Relaxed structures: CdZnSeTe

The amount of Bi in CdZnSeTe was varied, by putting it in place of one Se atom in cells of 32 and 16 atoms. In each cell the atoms and the lattice relaxed.

Bi substituting for Se in CdZnSeTe (Pmm2), 12.5% Bi, relaxed in PBEsol (GPAW):
{"group": "Fmm2", "cell": {"a": 17.081, "b": 17.283, "c": 12.249}, "sites": [["Bi", "4a", 0, 0, 0.489], ["Cd", "8c", 0, 0.1228, 0.1183], ["Cd", "8c", 0, 0.1327, 0.6183], ["Cd", "16e", 0.2493, 0.1257, 0.6145], ["Se", "4a", 0, 0, 0.9906], ["Se", "8b", 0.25, 0.25, 0.4899], ["Se", "8c", 0, 0.2454, 0.9896], ["Se", "8d", 0.2446, 0, 0.9911], ["Te", "16e", 0.1256, 0.1257, 0.7619], ["Te", "16e", 0.1266, 0.1258, 0.2604], ["Zn", "8d", 0.1222, 0, 0.8817], ["Zn", "8d", 0.135, 0, 0.3804], ["Zn", "16e", 0.1253, 0.2499, 0.8837]]}

Bi substituting for Se in CdZnSeTe (Pmm2), 25% Bi, relaxed in PBEsol (GPAW):
16
Lattice="-8.6945 0 0 4.3473 4.3558 6.0733 -4.3473 4.3558 -6.0733" pbc="T T T"
Te -10.861 4.375 -4.426
Te -6.528 4.375 -4.426
Zn -6.539 2.178 -2.972
Zn -2.156 2.178 -2.972
Zn -10.727 6.534 -2.929
Zn -6.662 6.534 -2.929
Se -8.695 2.178 -1.661
Se -4.347 2.178 -1.71
Se -8.695 6.534 -1.575
Bi -4.347 6.534 -1.646
Cd -4.347 0.126 -0.078
Cd -4.347 4.229 -0.078
Cd -8.695 4.318 -0.092
Te -6.514 4.337 1.647
Te -2.181 4.337 1.647
Cd -4.347 4.393 5.981
